Computed properties of Ba2SnBi2 (C2/m)

This crystal was modelled from Ba2GeBi2 (C2/m) by replacing Ge by Sn.

r2SCAN: meta-GGA DFT (VASP), gave the structure
PBEsol: plane-wave DFT (Quantum ESPRESSO), relaxed for itself
PET-OMat-S+D3(BJ): machine-learned potential, relaxed for itself
GAM: plane-wave DFT (VASP), relaxed for itself

Computing times, on virtual CPUs of a shared Intel Xeon server
Method | k-points | One run
r2SCAN (VASP) | 6×6×2 | not given
PBEsol (Quantum ESPRESSO) | 6×6×2 | 4.2 min on 16 CPUs
GAM (VASP) | 6×6×2 | not given
r2SCAN+D3(BJ) (VASP) | 6×6×2 | not given
CAM-B3LYP (VASP) | 3×3×1 | not given
PET-OMat-S+D3(BJ) | n/a | under 1 s on 1 CPU
One run is the wall time to compute the 10-atom cell from scratch, at fixed geometry with those k-points, plus any analysis of its bands, orbitals and charges, which differs between methods.

GAM is a nonseparable gradient functional of the Minnesota family, made for molecules, including those with transition metals.

The crystal is monoclinic (C2/m). Its primitive cell in fractional coordinates:
a, b, c = 7.104, 7.104, 13.516 Å; α, β, γ = 111.49°, 111.49°, 39.63°
Sn 0.4567 0.4567 0.2297
Sn 0.5433 0.5433 0.7703
Ba 0.0863 0.0863 0.4154
Ba 0.9137 0.9137 0.5846
Ba 0.3101 0.3101 0.8475
Ba 0.6899 0.6899 0.1525
Bi 0.0689 0.0689 0.9106
Bi 0.9311 0.9311 0.0894
Bi 0.3263 0.3263 0.3627
Bi 0.6737 0.6737 0.6373

Property | Method and value
Formation energy (eV/atom) | r2SCAN gives −0.842, PBEsol gives −0.713, PET-OMat-S+D3(BJ) gives −0.685, GAM gives −0.413
Volume per atom (Å³) | r2SCAN gives 40.07, PBEsol gives 38.29, PET-OMat-S+D3(BJ) gives 38.71, GAM gives 43.69
Bulk modulus (GPa) | PET-OMat-S+D3(BJ) gives 29

It has no band gap in r2SCAN.

At 0 K, PET-OMat-S+D3(BJ) finds no imaginary vibration in a supercell of 40 atoms.